Relaxed structures: V2CoNi2Si4

Films of V2CoNi2Si4 with (11-20) faces were cut to different thicknesses. Each has the bulk's composition, and bare surfaces. The in-plane lattice was held at the bulk's, and all atoms relaxed.

The (11-20) surface of V2CoNi2Si4 (P3m1), 3.8 Å film, spin-polarized, relaxed in r2SCAN:
18
Lattice="9.7013 0 0 0 6.5461 0 0 0 14.8823" pbc="T T F"
Si 8.935 0.541 6.381
Co 6.88 1.406 6.422
Si 7.15 3.639 6.429
Si 0.325 4.977 6.375
V 4.474 1.233 6.512
Ni 9.242 2.775 6.452
Ni 3.654 5.445 6.489
Si 6.014 5.731 6.524
V 1.832 0.436 7.082
V 1.832 3.709 7.8
Ni 3.654 2.172 8.393
Si 6.014 2.458 8.358
V 4.474 4.506 8.371
Ni 9.242 6.048 8.43
Si 7.15 0.366 8.453
Si 0.325 1.704 8.508
Si 8.935 3.814 8.501
Co 6.88 4.679 8.46

The (11-20) surface of V2CoNi2Si4 (P3m1), 3.8 Å film, spin-polarized, relaxed in PBEsol:
18
Lattice="9.6892 0 0 0 6.5204 0 0 0 14.8823" pbc="T T F"
Si 8.893 0.49 6.349
Co 6.861 1.432 6.433
Si 7.178 3.664 6.401
Si 0.262 4.92 6.356
Ni 9.242 2.711 6.464
Ni 3.66 5.502 6.541
Si 6.033 5.749 6.511
V 4.514 1.276 6.565
V 1.802 0.337 7.235
V 1.802 3.598 7.647
Ni 3.66 2.242 8.341
V 4.514 4.536 8.318
Si 6.033 2.488 8.371
Co 6.861 4.692 8.449
Ni 9.242 5.972 8.418
Si 7.178 0.404 8.481
Si 0.262 1.66 8.526
Si 8.893 3.75 8.533

The (11-20) surface of V2CoNi2Si4 (P3m1), 5.6 Å film, spin-polarized, relaxed in r2SCAN (doubtful):
27
Lattice="9.7013 0 0 0 6.5461 0 0 0 16.7645" pbc="T T F"
Si 0.395 5.19 6.112
Si 6.927 3.528 6.331
V 4.395 1.366 6.375
Si 9.04 0.666 6.52
Ni 3.534 5.562 6.458
Si 5.842 5.714 6.513
Co 6.887 1.276 6.6
Ni 9.163 2.926 6.577
V 1.898 3.78 7.255
Si 0.71 1.838 8.382
Ni 3.328 2.089 8.382
Si 5.816 2.214 8.382
Si 8.777 4.171 8.382
V 4.245 4.396 8.382
Co 6.506 4.456 8.382
Ni 0.238 6.069 8.382
V 2.585 6.415 8.382
Si 7.452 6.528 8.382
V 1.898 3.78 9.51
Si 9.04 0.666 10.244
Co 6.887 1.276 10.165
Ni 9.163 2.926 10.187
Ni 3.534 5.562 10.306
Si 5.842 5.714 10.252
V 4.395 1.366 10.389
Si 6.927 3.528 10.434
Si 0.395 5.19 10.653

The (11-20) surface of V2CoNi2Si4 (P3m1), 5.6 Å film, spin-polarized, relaxed in PBEsol:
27
Lattice="9.6892 0 0 0 6.5204 0 0 0 16.7645" pbc="T T F"
Si 0.427 5.172 6.124
Si 6.939 3.538 6.344
V 4.414 1.348 6.412
Si 9.011 0.655 6.498
Ni 3.517 5.572 6.476
Si 5.813 5.715 6.519
Co 6.853 1.291 6.603
Ni 9.178 2.906 6.584
V 1.917 3.745 7.269
Si 7.448 0.003 8.382
Si 0.737 1.805 8.382
Ni 3.351 2.015 8.382
Si 5.796 2.23 8.382
Si 8.721 4.134 8.382
V 4.218 4.367 8.382
Co 6.462 4.473 8.382
Ni 0.223 6.026 8.382
V 2.554 6.35 8.382
V 1.917 3.745 9.495
Co 6.853 1.291 10.161
Ni 9.178 2.906 10.181
Si 5.813 5.715 10.246
Si 9.011 0.655 10.267
Ni 3.517 5.572 10.289
V 4.414 1.348 10.353
Si 6.939 3.538 10.421
Si 0.427 5.172 10.64

The (11-20) surface of V2CoNi2Si4 (P3m1), 7.5 Å film, spin-polarized, relaxed in r2SCAN:
36
Lattice="9.7013 0 0 0 6.5461 0 0 0 18.6468" pbc="T T F"
V 4.324 1.23 6.378
V 2.202 3.143 6.392
Si 6.981 3.553 6.44
Ni 3.288 5.438 6.402
Si 9.104 0.754 6.477
Si 5.8 5.665 6.525
Co 6.869 1.282 6.552
Ni 9.265 3.059 6.602
Si 0.674 5.244 6.567
V 2.404 6.535 8.238
Si 0.87 2.073 8.321
Si 5.681 2.267 8.326
V 4.131 4.404 8.279
Si 7.327 0.063 8.402
Si 8.702 4.354 8.392
Ni 3.283 2.21 8.473
Co 6.404 4.495 8.464
Ni 0.003 6.421 8.54
Ni 0.003 3.148 10.107
Co 6.404 1.222 10.183
Si 7.327 3.336 10.244
Ni 3.283 5.483 10.174
Si 8.702 1.081 10.255
Si 0.87 5.346 10.326
Si 5.681 5.54 10.321
V 4.131 1.131 10.368
V 2.404 3.262 10.409
Ni 9.265 6.332 12.045
Si 0.674 1.971 12.08
Si 5.8 2.391 12.122
Co 6.869 4.555 12.094
Si 6.981 0.28 12.206
Ni 3.288 2.165 12.245
Si 9.104 4.027 12.17
V 4.324 4.503 12.268
V 2.202 6.416 12.255

The (11-20) surface of V2CoNi2Si4 (P3m1), 7.5 Å film, spin-polarized, relaxed in PBEsol:
36
Lattice="9.6892 0 0 0 6.5204 0 0 0 18.6468" pbc="T T F"
V 4.305 1.355 6.415
Si 6.971 3.524 6.422
Ni 3.275 5.517 6.439
Si 9.041 0.754 6.476
V 2.289 3.173 6.507
Si 0.701 5.245 6.548
Si 5.734 5.661 6.522
Co 6.786 1.268 6.566
Ni 9.302 3.051 6.599
V 4.148 4.306 8.191
Si 0.864 2.046 8.333
V 2.393 6.48 8.258
Si 7.329 0.055 8.405
Si 5.678 2.232 8.375
Si 8.703 4.317 8.383
Co 6.408 4.46 8.437
Ni 0.011 6.389 8.525
Ni 3.262 2.111 8.571
Ni 0.011 3.128 10.121
Ni 3.262 5.371 10.075
Co 6.408 1.2 10.21
Si 7.329 3.316 10.241
Si 8.703 1.057 10.264
Si 0.864 5.307 10.313
Si 5.678 5.492 10.272
V 2.393 3.22 10.389
V 4.148 1.046 10.456
Ni 9.302 6.311 12.048
Si 0.701 1.984 12.099
Si 5.734 2.401 12.125
Co 6.786 4.528 12.081
V 2.289 6.433 12.14
Si 6.971 0.263 12.225
Ni 3.275 2.257 12.208
Si 9.041 4.014 12.171
V 4.305 4.615 12.232
